CdRuAs2 (R3m)

This crystal was built from PbRuAs2 (R3m; itself made from InP by substitution) by replacing Pb by Cd.

How was it computed?
We optimised the atoms and lattice with plane-wave PBEsol in GPAW, keeping the symmetry.

Computing times, on virtual CPUs of a shared server
Method | k-points | One run
PBEsol (GPAW) | 10×10×10 | 3.9 min on 2 CPUs
r2SCAN+rVV10 (VASP) | 10×10×10 | not given
One run is the wall time to compute the 4-atom cell from scratch, at fixed geometry with those k-points, plus any analysis of its bands, orbitals and charges, which differs between methods.

A machine-learned potential finds that this structure, once disturbed, distorts and gains at least 192 meV per atom. The density of states is a broadened average over interpolated bands, and can be 20% or more from the value at the Fermi level itself. The Fermi velocity is from interpolated bands, which at times puts it 10 to 20% too low.

What does the calculation predict?
Property | PBEsol
Formation energy (eV/atom) | 0.271
Volume per atom (Å³) | 23.04
Density of states at E_F (states/eV per atom) | 0.83
Mean Fermi velocity (10⁵ m/s) | 3.6

It has no band gap in PBEsol, and the states at the Fermi level are mainly Ru d and As p. The machine-learned potential MACE-MPA-0 has no result, as it relaxes the parent to another structure.

What is known of its stability?
In PBEsol it is unstable against its elements.

Where are the atoms?
{"space_group": "R3m (No. 160, hexagonal axes)", "abc_angstrom": [3.975, 3.975, 20.198], "angles": [90, 90, 120], "sites": [["As", "3a", 0, 0, 0.1368], ["As", "3a", 0, 0, 0.6103], ["Ru", "3a", 0, 0, 0.4961], ["Cd", "3a", 0, 0, 0.0069]]}